Relaxed structures: Ti3SnC

In Ti3SnC, a fraction x of the Sn atoms was replaced by Tl. Every composition used one cell of 10 atoms with 2 of these sites, and the atoms and the lattice relaxed.

Ti3SnC (Pm-3m), relaxed in HSEsol (our DFT code):
{"group": "Pm-3m", "cell": {"a": 4.175}, "sites": [["C", "1b", 0.5, 0.5, 0.5], ["Sn", "1a", 0, 0, 0], ["Ti", "3c", 0, 0.5, 0.5]]}

Ti3SnC (Pm-3m), relaxed in vdW-DF-cx (SIESTA):
{"group": "Pm-3m", "cell": {"a": 4.219}, "sites": [["C", "1b", 0.5, 0.5, 0.5], ["Sn", "1a", 0, 0, 0], ["Ti", "3c", 0, 0.5, 0.5]]}

Ti6TlSnC2 (Fm-3m), relaxed in PBEsol (our DFT code):
{"group": "Fm-3m", "cell": {"a": 8.402}, "sites": [["C", "8c", 0.25, 0.25, 0.25], ["Sn", "4b", 0, 0, 0.5], ["Ti", "24d", 0, 0.25, 0.25], ["Tl", "4a", 0, 0, 0]]}

Ti6TlSnC2 (Fm-3m), relaxed in LDA (GPAW):
{"group": "Fm-3m", "cell": {"a": 8.327}, "sites": [["C", "8c", 0.25, 0.25, 0.25], ["Sn", "4b", 0, 0, 0.5], ["Ti", "24d", 0, 0.25, 0.25], ["Tl", "4a", 0, 0, 0]]}

Ti6TlSnC2 (Fm-3m), relaxed in HSE06 (our DFT code):
{"group": "Fm-3m", "cell": {"a": 8.422}, "sites": [["C", "8c", 0.25, 0.25, 0.25], ["Sn", "4b", 0, 0, 0.5], ["Ti", "24d", 0, 0.25, 0.25], ["Tl", "4a", 0, 0, 0]]}

Ti6TlSnC2 (Fm-3m), relaxed in HSEsol (our DFT code):
{"group": "Fm-3m", "cell": {"a": 8.359}, "sites": [["C", "8c", 0.25, 0.25, 0.25], ["Sn", "4b", 0, 0, 0.5], ["Ti", "24d", 0, 0.25, 0.25], ["Tl", "4a", 0, 0, 0]]}

Ti6TlSnC2 (Fm-3m), relaxed in vdW-DF-cx (SIESTA):
{"group": "Fm-3m", "cell": {"a": 8.445}, "sites": [["C", "8c", 0.25, 0.25, 0.25], ["Sn", "4b", 0, 0, 0.5], ["Ti", "24d", 0, 0.25, 0.25], ["Tl", "4a", 0, 0, 0]]}

Ti3TlC (Pm-3m), relaxed in r2SCAN (our DFT code):
{"group": "Pm-3m", "cell": {"a": 4.24}, "sites": [["C", "1b", 0.5, 0.5, 0.5], ["Ti", "3c", 0, 0.5, 0.5], ["Tl", "1a", 0, 0, 0]]}

Ti3TlC (Pm-3m), relaxed in LDA (GPAW):
{"group": "Pm-3m", "cell": {"a": 4.17}, "sites": [["C", "1b", 0.5, 0.5, 0.5], ["Ti", "3c", 0, 0.5, 0.5], ["Tl", "1a", 0, 0, 0]]}

Ti3TlC (Pm-3m), relaxed in HSE06 (our DFT code):
{"group": "Pm-3m", "cell": {"a": 4.219}, "sites": [["C", "1b", 0.5, 0.5, 0.5], ["Ti", "3c", 0, 0.5, 0.5], ["Tl", "1a", 0, 0, 0]]}

Ti3TlC (Pm-3m), relaxed in HSEsol (our DFT code):
{"group": "Pm-3m", "cell": {"a": 4.187}, "sites": [["C", "1b", 0.5, 0.5, 0.5], ["Ti", "3c", 0, 0.5, 0.5], ["Tl", "1a", 0, 0, 0]]}

Ti3TlC (Pm-3m), relaxed in vdW-DF-cx (SIESTA):
{"group": "Pm-3m", "cell": {"a": 4.229}, "sites": [["C", "1b", 0.5, 0.5, 0.5], ["Ti", "3c", 0, 0.5, 0.5], ["Tl", "1a", 0, 0, 0]]}
